Relaxed structures: GeSi2N4

The amount of C in GeSi2N4 was varied, by putting it in place of one N atom (site 4 of 8) in cells of 42, 28 and 14 atoms. In each cell the atoms and the lattice relaxed.

GeSi2N4 (Pm), relaxed in PBEsol (Quantum ESPRESSO):
{"group": "Pm", "cell": {"a": 7.736, "b": 2.965, "c": 7.766, "beta": 119.66}, "sites": [["Ge", "1a", 0.4017, 0, 0.1715], ["Ge", "1a", 0.8303, 0, 0.2311], ["N", "1a", 0.0278, 0, 0.6939], ["N", "1a", 0.3071, 0, 0.3471], ["N", "1a", 0.6599, 0, 0.9598], ["N", "1a", 0.6701, 0, 0.3422], ["N", "1b", 0.3151, 0.5, 0.0166], ["N", "1b", 0.3331, 0.5, 0.6685], ["N", "1b", 0.703, 0.5, 0.6735], ["N", "1b", 0.984, 0.5, 0.3007], ["Si", "1a", 0.7689, 0, 0.5973], ["Si", "1b", 0.169, 0.5, 0.7606], ["Si", "1b", 0.2398, 0.5, 0.4153], ["Si", "1b", 0.5902, 0.5, 0.8219]]}

C substituting for N (site 4 of 8) in GeSi2N4 (Pm), 4.17% C, spin-polarized, relaxed in PBEsol (Quantum ESPRESSO):
42
Lattice="-3.8519 0 6.7336 7.765 0 0.0354 0 8.9238 0" pbc="T T T"
N 5.276 0.003 0.212
N 5.276 2.971 0.212
N 5.279 5.949 0.208
Si 5.263 1.487 1.172
Si 5.253 4.464 1.162
Si 5.253 7.434 1.162
Si 2.295 4.467 1.615
Si 2.295 7.431 1.615
Si 2.329 1.487 1.71
N -1.068 1.487 2.115
N 1.519 2.983 2.104
N -1.085 4.462 2.114
N 1.509 5.949 2.082
N -1.085 7.437 2.114
N 1.519 8.916 2.104
N 3.941 1.487 2.304
N 3.902 4.463 2.257
N 3.902 7.435 2.257
Ge -0.216 2.98 2.712
Ge -0.22 5.949 2.711
Ge -0.216 8.918 2.712
Si 4.124 1.487 4.029
Si 4.099 4.466 3.99
Si 4.099 7.432 3.99
N 0.081 3 4.514
N 4.905 2.989 4.469
N 0.067 5.949 4.521
N 4.906 5.949 4.454
N 0.081 8.898 4.514
N 4.905 8.909 4.469
N 2.521 1.487 4.76
N 2.52 4.465 4.762
N 2.52 7.434 4.762
Si 1.674 2.978 5.197
Si 1.668 5.949 5.198
Si 1.674 8.92 5.197
Ge -1.405 3.003 5.587
Ge -1.42 5.949 5.59
Ge -1.405 8.895 5.587
C -1.412 1.487 6.646
N -1.472 4.483 6.63
N -1.472 7.416 6.63

C substituting for N (site 4 of 8) in GeSi2N4 (Pm), 6.25% C, spin-polarized, relaxed in PBEsol (Quantum ESPRESSO):
28
Lattice="0 -5.9594 0 7.7651 0 0.0368 -3.8508 2.9797 6.7473" pbc="T T T"
N 5.275 -2.978 0.212
N 5.275 -0.002 0.212
Si 5.253 -4.47 1.166
Si 5.26 -1.49 1.171
Si 2.295 -4.47 1.609
Si 2.322 -1.49 1.709
N -1.083 -4.47 2.122
N 1.517 -2.987 2.11
N -1.069 -1.49 2.108
N 1.517 0.008 2.11
N 3.902 -4.47 2.26
N 3.935 -1.49 2.301
Ge -0.217 -2.98 2.718
Ge -0.217 0 2.718
Si 4.111 -1.49 4.027
Si 4.102 1.49 3.997
N 0.078 -2.957 4.522
N 4.903 -2.981 4.468
N 0.078 -0.023 4.522
N 4.903 0.001 4.468
N 2.522 -1.49 4.775
N 2.519 1.49 4.772
Si 1.672 -2.98 5.208
Si 1.672 0 5.208
Ge -1.412 -2.964 5.594
Ge -1.412 -0.016 5.594
N -1.488 -1.49 6.636
C -1.413 1.49 6.66

C substituting for N (site 4 of 8) in GeSi2N4 (Pm), 12.5% C, spin-polarized, relaxed in PBEsol (Quantum ESPRESSO):
14
Lattice="0 2.9949 0 -3.8435 0 6.7896 7.7602 0 0.0428" pbc="T T T"
N 5.275 0 0.217
Si 5.26 1.497 1.179
Si 2.313 1.497 1.697
N -1.065 1.497 2.122
N 1.526 0 2.158
N 3.927 1.497 2.301
Ge -0.217 0 2.741
Si 4.104 1.497 4.035
N 0.082 0 4.547
N 4.895 0 4.474
N 2.522 1.497 4.814
Si 1.673 0 5.246
Ge -1.423 0 5.611
C -1.456 1.497 6.686
